Relaxed structures: Hf2ZrSe5Te

In Hf2ZrSe5Te, one Te atom in 4 was replaced by Sb, I or Bi. All runs used one cell of 36 atoms, in which the atoms and the lattice relaxed.

Hf2ZrSe5Te (P3m1), relaxed in PBE+D3(BJ) (VASP):
{"group": "P3m1", "cell": {"a": 3.74, "c": 18.508}, "sites": [["Hf", "1b", "1/3", "2/3", 0.6651], ["Hf", "1b", "1/3", "2/3", 0.9898], ["Se", "1a", 0, 0, 0.4247], ["Se", "1a", 0, 0, 0.7503], ["Se", "1c", "2/3", "1/3", 0.2517], ["Se", "1c", "2/3", "1/3", 0.5802], ["Se", "1c", "2/3", "1/3", 0.9072], ["Te", "1a", 0, 0, 0.0926], ["Zr", "1b", "1/3", "2/3", 0.3385]]}

Sb substituting for Te in Hf2ZrSe5Te (P3m1), 1 in 4, relaxed in PBE+D3(BJ) (VASP):
{"group": "P3m1", "cell": {"a": 7.449, "c": 18.527}, "sites": [["Hf", "1c", "2/3", "1/3", 0.0105], ["Hf", "1c", "2/3", "1/3", 0.3352], ["Hf", "3d", 0.1662, 0.3323, 0.0106], ["Hf", "3d", 0.1667, 0.3333, 0.3352], ["Sb", "1a", 0, 0, 0.9008], ["Se", "1a", 0, 0, 0.2497], ["Se", "1a", 0, 0, 0.575], ["Se", "1b", "1/3", "2/3", 0.093], ["Se", "1b", "1/3", "2/3", 0.4204], ["Se", "1b", "1/3", "2/3", 0.7485], ["Se", "3d", 0.3313, 0.1656, 0.749], ["Se", "3d", 0.3333, 0.1666, 0.4204], ["Se", "3d", 0.3341, 0.167, 0.0934], ["Se", "3d", 0.5, 0.0001, 0.2498], ["Se", "3d", 0.5006, 0.0011, 0.5752], ["Te", "3d", 0.5003, 0.0005, 0.9066], ["Zr", "1c", "2/3", "1/3", 0.663], ["Zr", "3d", 0.1668, 0.3336, 0.6613]]}

I substituting for Te in Hf2ZrSe5Te (P3m1), 1 in 4, relaxed in PBE+D3(BJ) (VASP):
{"group": "P3m1", "cell": {"a": 7.483, "c": 18.513}, "sites": [["Hf", "1c", "2/3", "1/3", 0.0098], ["Hf", "1c", "2/3", "1/3", 0.335], ["Hf", "3d", 0.1666, 0.3332, 0.3348], ["Hf", "3d", 0.1704, 0.3408, 0.011], ["I", "1a", 0, 0, 0.9074], ["Se", "1a", 0, 0, 0.2497], ["Se", "1a", 0, 0, 0.5751], ["Se", "1b", "1/3", "2/3", 0.0957], ["Se", "1b", "1/3", "2/3", 0.4196], ["Se", "1b", "1/3", "2/3", 0.7482], ["Se", "3d", 0.0001, 0.5001, 0.575], ["Se", "3d", 0.3306, 0.1653, 0.0923], ["Se", "3d", 0.3333, 0.1667, 0.4197], ["Se", "3d", 0.3341, 0.1671, 0.7481], ["Se", "3d", 0.5001, 0.0002, 0.2497], ["Te", "3d", 0.001, 0.5005, 0.9077], ["Zr", "1c", "2/3", "1/3", 0.6609], ["Zr", "3d", 0.1667, 0.3335, 0.6613]]}

Bi substituting for Te in Hf2ZrSe5Te (P3m1), 1 in 4, relaxed in PBE+D3(BJ) (VASP):
{"group": "P3m1", "cell": {"a": 7.444, "c": 18.625}, "sites": [["Bi", "1a", 0, 0, 0.8955], ["Hf", "1c", "2/3", "1/3", 0.0116], ["Hf", "1c", "2/3", "1/3", 0.3355], ["Hf", "3d", 0.1667, 0.3333, 0.3354], ["Hf", "3d", 0.1673, 0.3347, 0.0129], ["Se", "1a", 0, 0, 0.2503], ["Se", "1a", 0, 0, 0.5744], ["Se", "1b", "1/3", "2/3", 0.0952], ["Se", "1b", "1/3", "2/3", 0.4202], ["Se", "1b", "1/3", "2/3", 0.7473], ["Se", "3d", 0.3327, 0.1664, 0.7472], ["Se", "3d", 0.3333, 0.1666, 0.4202], ["Se", "3d", 0.3339, 0.1669, 0.0944], ["Se", "3d", 0.5001, 0.0001, 0.2504], ["Se", "3d", 0.5002, 0.0004, 0.5741], ["Te", "3d", 0.5002, 0.0004, 0.9083], ["Zr", "1c", "2/3", "1/3", 0.6609], ["Zr", "3d", 0.1669, 0.3338, 0.6601]]}
